Cubic Ce2ZnZrO6 from first principles

Ce2ZnZrO6 was built from La2CoTiO6 (Fm-3m) by replacing Ti by Zr, then replacing La by Ce, then replacing Co by Zn.

How was it computed?
PBE: plane-wave DFT (VASP), gave the structure
HSE06: hybrid DFT (our DFT code), at the PBE geometry
LDA+U: plane-wave DFT (our DFT code; an effective U of 4.5 eV on Ce f and 5 eV on Co d and 5.3 eV on Ni d and 5 eV on Zn d (orthogonalised atomic orbitals)), relaxed for itself
SevenNet-0: machine-learned potential, relaxed for itself

Computing times, on virtual CPUs of a shared Intel Xeon (Granite Rapids) server
Method | k-points | One run
PBE (VASP) | 7×7×7 | not given
LDA+U (our DFT code) | 7×7×7 | 23 s on 1 CPU
r2SCAN (our DFT code) | 7×7×7 | 2 min on 1 CPU
HSE06 (our DFT code) | 4×4×4 | 2.1 min on 2 CPUs
SevenNet-0 | n/a | under 1 s on 1 CPU
One run is the wall time to compute the 10-atom cell from scratch, at fixed geometry with those k-points, plus any analysis of its bands, orbitals and charges, which differs between methods.

A machine-learned potential finds that this structure, once disturbed, distorts and gains at least 246 meV per atom. The spins were started parallel, and another order may lie lower.

Where are the atoms?
{"space_group": "Fm-3m (No. 225)", "abc_angstrom": [8.122, 8.122, 8.122], "angles": [90, 90, 90], "sites": [["O", "24e", 0, 0, 0.2514], ["Zr", "4a", 0, 0, 0], ["Zn", "4b", 0, 0, 0.5], ["Ce", "8c", 0.25, 0.25, 0.25]]}

Zr has 6 O at 2.04 Å; Zn has 6 O at 2.02 Å.

What does the calculation predict?
Band gap (eV): PBE gives 0.15, HSE06 gives 3.35
Formation energy (eV/atom): PBE gives −2.685
Spin moment per atom (μB): PBE gives 0.20, HSE06 gives 0.20, LDA+U gives 0.20
Volume per atom (Å³): PBE gives 13.39, LDA+U gives 12.61, SevenNet-0 gives 13.52

The PBE gap is so narrow that the bands may be crossed or inverted.

What is known of its stability?
At 0 K, SevenNet-0 finds it unstable, with imaginary vibration at the zone centre (down to 292i cm⁻¹).